Computed properties of Al4ZrGeO10 (Amm2)

Al4ZrGeO10 was modelled from Al4ZrTiO10 (Amm2; itself made from Al2TiO5 by substitution) by replacing Ti by Ge.

We optimised the atoms and lattice with plane-wave r2SCAN in VASP, keeping the symmetry. We then ran the hybrid HSE06 (VASP) on the result. For comparison we relaxed it with PBEsol (GPAW).

Computing times, on virtual CPUs of a shared Intel Xeon server
Method | k-points | One run
r2SCAN (VASP) | 3×9×9 | not given
PBEsol (GPAW) | 3×9×9 | 4.7 min on 8 CPUs
HSE06 (VASP) | 2×5×5 | not given
HSE06+BSE (VASP) | 2×6×6 | not given
One run is the wall time to compute the 16-atom cell from scratch, at fixed geometry with those k-points, plus any analysis of its bands, orbitals and charges, which differs between methods. The time of a method with +BSE in its name includes its semilocal bands and screening, but not the run whose gap it borrows.

data_Al4ZrGeO10
_symmetry_space_group_name_H-M 'Amm2'
_symmetry_Int_Tables_number 38
_cell_length_a 9.905
_cell_length_b 3.588
_cell_length_c 9.447
_cell_angle_alpha 90
_cell_angle_beta 90
_cell_angle_gamma 90
loop_
_atom_site_label
_atom_site_fract_x
_atom_site_fract_y
_atom_site_fract_z
O1 0.3039 0 0.8069
O2 0.1657 0 0.1866
O3 0.354 0 0.5406
O4 0.1282 0 0.4514
O5 0.5 0 0.283
O6 0 0 0.746
Al1 0.1835 0 0.6367
Al2 0.2915 0 0.362
Ge1 0 0 0.3168
Zr1 0.5 0 0.6857

Zr has 6 O at 1.99 to 2.26 Å; Al has 6 O at 1.80 to 2.20 Å; Ge has 6 O at 1.80 to 2.05 Å.

At 0 K, the machine-learned potential SevenNet-l3i5 finds it unstable, with imaginary vibration at the zone centre (down to 53i cm⁻¹).

Property | Method and value
Band gap (eV) | r2SCAN gives 4.72, HSE06 gives 5.85, PBEsol gives 3.87
Formation energy (eV/atom) | r2SCAN gives −3.083, PBEsol gives −2.834
Volume per atom (Å³) | r2SCAN gives 10.49, PBEsol gives 10.61
Harmonic-mean electron mass (m_e) | r2SCAN gives 0.557, PBEsol gives 0.538
Harmonic-mean hole mass (m_e) | r2SCAN gives 1.37, PBEsol gives 1.28

In r2SCAN the gap is direct; the valence edge is mainly O p; the conduction edge is mainly Ge s, O s and O p. Excitons were added by the Bethe-Salpeter equation (HSE06+BSE, in VASP), on PBEsol bands moved rigidly to the gap of HSE06. The equation's k-mesh and limited bands can put its refractive index 5% off, or 10% near the absorption edge. HSE06's gap is often 1 to 3 eV too narrow in a wide-gap crystal, and about 1 eV in a thin film, which puts the excitons too low by as much, and an index up to 15% too high. In HSE06+BSE, the mean refractive index at 589 nm is 1.91.